Orthorhombic CoZnSiO4 from first principles

The starting structure is that of CoAl2O4 (Fd-3m), with Al replaced by equal parts of Zn and Si in one ordered arrangement.

We optimised the atoms and lattice with plane-wave PBEsol in VASP, keeping the symmetry. We then ran LDA (GPAW) on the result. For comparison we relaxed it with the machine-learned potential PET-OMat-S.

Computing times, on virtual CPUs of a shared server
Method | k-points | One run
PBEsol (VASP) | 7×7×7 | not given
LDA (GPAW) | 7×7×7 | 4.8 min on 8 CPUs
PET-OMat-S | n/a | under 1 s on 1 CPU
One run is the wall time to compute the 14-atom cell from scratch, at fixed geometry with those k-points, plus any analysis of its bands, orbitals and charges, which differs between methods.

Bulk CoZnSiO4 was computed with one antiparallel order, which can lower its symmetry. At its relaxed geometry under PBEsol, the parallel order ends about 25 meV per magnetic atom higher, and no other order was tried.

The crystal is orthorhombic (Imma). Its primitive cell in POSCAR format:
CoZnSiO4
1.0
-4.2072 -2.8798 2.8077
-4.2072 2.8798 -2.8077
4.2072 -2.8798 -2.8077
O Si Co Zn
8 2 2 2
Direct
0.2089 0.7136 0.5047
0.7911 0.7958 0.0047
0.2113 0.7486 0.9628
0.7858 0.7486 0.5372
0.2142 0.2514 0.4628
0.7887 0.2514 0.0372
0.2089 0.2042 0.9953
0.7911 0.2864 0.4953
0 0 0
0 0.5 0.5
0.6366 0.3866 0.75
0.3634 0.6134 0.25
0.5 0 0
0 0 0.5

Band gap (eV): PBEsol gives 0.56, LDA gives 0.21
Formation energy (eV/atom): PBEsol gives −1.736
Volume per atom (Å³): PBEsol gives 9.72, PET-OMat-S gives 10.15
Bulk modulus (GPa): PET-OMat-S gives 167
Harmonic-mean electron mass (m_e): PBEsol gives 2.270
Harmonic-mean hole mass (m_e): PBEsol gives 3.44

In PBEsol the gap is indirect; the valence edge is mainly Co d; the conduction edge is mainly Co d.

At 0 K, PET-OMat-S finds no imaginary vibration at the zone centre.